Relaxed structures: Ca2Zn2In

One point defect at a time was put into Ca2Zn2In: Ca vacancy; O interstitial. The perfect cell has 30 atoms. Its lattice was held, and the atoms relaxed.

Ca2Zn2In (P4/mbm), relaxed in r2SCAN+D4:
{"group": "P4/mbm", "cell": {"a": 7.62, "c": 4.143}, "sites": [["Ca", "4g", 0.1799, 0.6799, 0], ["In", "2b", 0, 0, 0.5], ["Zn", "4h", 0.1162, 0.3838, 0.5]]}

A neutral Ca vacancy in Ca2Zn2In (P4/mbm), 30-atom cell, relaxed in r2SCAN:
{"group": "Amm2", "cell": {"a": 12.478, "b": 10.812, "c": 10.812}, "sites": [["Ca", "2a", 0, 0, 0.3224], ["Ca", "4c", 0.3158, 0, 0.3221], ["Ca", "4c", 0.3441, 0, 0.6806], ["Ca", "4d", 0, 0.1805, 0.9925], ["Ca", "8f", 0.3266, 0.1813, 0.9984], ["In", "4e", 0.5, 0.2434, 0.2511], ["In", "8f", 0.1567, 0.2464, 0.7459], ["Zn", "2b", 0.5, 0, 0.1255], ["Zn", "2b", 0.5, 0, 0.8952], ["Zn", "4c", 0.1559, 0, 0.8618], ["Zn", "4c", 0.1576, 0, 0.1051], ["Zn", "4e", 0.5, 0.1159, 0.487], ["Zn", "8f", 0.1554, 0.112, 0.5251]]}

A neutral Ca vacancy in Ca2Zn2In (P4/mbm), 30-atom cell, relaxed in PBEsol:
{"group": "Amm2", "cell": {"a": 12.24, "b": 10.737, "c": 10.737}, "sites": [["Ca", "2a", 0, 0, 0.3231], ["Ca", "4c", 0.3165, 0, 0.3233], ["Ca", "4c", 0.3429, 0, 0.6804], ["Ca", "4d", 0, 0.1798, 0.9935], ["Ca", "8f", 0.3258, 0.1803, 0.9977], ["In", "4e", 0.5, 0.2444, 0.2502], ["In", "8f", 0.1556, 0.2476, 0.7469], ["Zn", "2b", 0.5, 0, 0.1259], ["Zn", "2b", 0.5, 0, 0.8937], ["Zn", "4c", 0.1501, 0, 0.8575], ["Zn", "4c", 0.1579, 0, 0.106], ["Zn", "4e", 0.5, 0.1173, 0.4886], ["Zn", "8f", 0.1542, 0.1127, 0.5252]]}

A neutral Ca vacancy in Ca2Zn2In (P4/mbm), 30-atom cell, relaxed in r2SCAN+D4:
{"group": "Amm2", "cell": {"a": 12.428, "b": 10.776, "c": 10.776}, "sites": [["Ca", "2a", 0, 0, 0.3224], ["Ca", "4c", 0.3159, 0, 0.3222], ["Ca", "4c", 0.3437, 0, 0.6808], ["Ca", "4d", 0, 0.1806, 0.9926], ["Ca", "8f", 0.3263, 0.1813, 0.9983], ["In", "4e", 0.5, 0.2436, 0.251], ["In", "8f", 0.1563, 0.2466, 0.7461], ["Zn", "2b", 0.5, 0, 0.1255], ["Zn", "2b", 0.5, 0, 0.895], ["Zn", "4c", 0.1545, 0, 0.8608], ["Zn", "4c", 0.1575, 0, 0.1052], ["Zn", "4e", 0.5, 0.1162, 0.4874], ["Zn", "8f", 0.1551, 0.1121, 0.5251]]}
